Relaxed structures: SrPbF4

In SrPbF4, every F atom was replaced by H, Cl or Br. Each began in the structure of SrPbF4, and the atoms and the lattice relaxed within its symmetry.

SrPbF4 (P4/nmm), unstable to distortion according to a learned potential, relaxed in vdW-DF-C09 (SIESTA):
{"group": "P4/nmm", "origin": 2, "cell": {"a": 4.487, "c": 9.373}, "sites": [["F", "2b", 0.25, 0.75, 0.5], ["F", "2c", 0.25, 0.25, 0.3403], ["F", "4f", 0.25, 0.75, 0.1802], ["Pb", "2c", 0.25, 0.25, 0.1049], ["Sr", "2c", 0.25, 0.25, 0.6155]]}

SrPbH4 (P4/nmm), unstable to distortion according to a learned potential, relaxed in rev-vdW-DF2 (Quantum ESPRESSO):
{"group": "P4/nmm", "origin": 2, "cell": {"a": 4.245, "c": 9.864}, "sites": [["H", "2b", 0.25, 0.75, 0.5], ["H", "2c", 0.25, 0.25, 0.3386], ["H", "4f", 0.25, 0.75, 0.1996], ["Pb", "2c", 0.25, 0.25, 0.136], ["Sr", "2c", 0.25, 0.25, 0.627]]}

SrPbH4 (P4/nmm), unstable to distortion according to a learned potential, relaxed in vdW-DF-C09 (SIESTA):
{"group": "P4/nmm", "origin": 2, "cell": {"a": 4.246, "c": 9.608}, "sites": [["H", "2b", 0.25, 0.75, 0.5], ["H", "2c", 0.25, 0.25, 0.3412], ["H", "4f", 0.25, 0.75, 0.1948], ["Pb", "2c", 0.25, 0.25, 0.1304], ["Sr", "2c", 0.25, 0.25, 0.6295]]}

SrPbCl4 (P4/nmm), unstable to distortion according to a learned potential, relaxed in rev-vdW-DF2 (Quantum ESPRESSO):
{"group": "P4/nmm", "origin": 2, "cell": {"a": 5.431, "c": 11.043}, "sites": [["Cl", "2b", 0.25, 0.75, 0.5], ["Cl", "2c", 0.25, 0.25, 0.3306], ["Cl", "4f", 0.25, 0.75, 0.1614], ["Pb", "2c", 0.25, 0.25, 0.0901], ["Sr", "2c", 0.25, 0.25, 0.6193]]}

SrPbCl4 (P4/nmm), unstable to distortion according to a learned potential, relaxed in vdW-DF-C09 (SIESTA):
{"group": "P4/nmm", "origin": 2, "cell": {"a": 5.342, "c": 10.81}, "sites": [["Cl", "2b", 0.25, 0.75, 0.5], ["Cl", "2c", 0.25, 0.25, 0.3244], ["Cl", "4f", 0.25, 0.75, 0.1593], ["Pb", "2c", 0.25, 0.25, 0.0731], ["Sr", "2c", 0.25, 0.25, 0.6273]]}

SrPbBr4 (P4/nmm), unstable to distortion according to a learned potential, relaxed in rev-vdW-DF2 (Quantum ESPRESSO):
{"group": "P4/nmm", "origin": 2, "cell": {"a": 5.695, "c": 11.752}, "sites": [["Br", "2b", 0.25, 0.75, 0.5], ["Br", "2c", 0.25, 0.25, 0.3254], ["Br", "4f", 0.25, 0.75, 0.1588], ["Pb", "2c", 0.25, 0.25, 0.0848], ["Sr", "2c", 0.25, 0.25, 0.6255]]}

SrPbBr4 (P4/nmm), unstable to distortion according to a learned potential, relaxed in vdW-DF-C09 (SIESTA):
{"group": "P4/nmm", "origin": 2, "cell": {"a": 5.588, "c": 11.518}, "sites": [["Br", "2b", 0.25, 0.75, 0.5], ["Br", "2c", 0.25, 0.25, 0.3198], ["Br", "4f", 0.25, 0.75, 0.157], ["Pb", "2c", 0.25, 0.25, 0.0672], ["Sr", "2c", 0.25, 0.25, 0.6337]]}
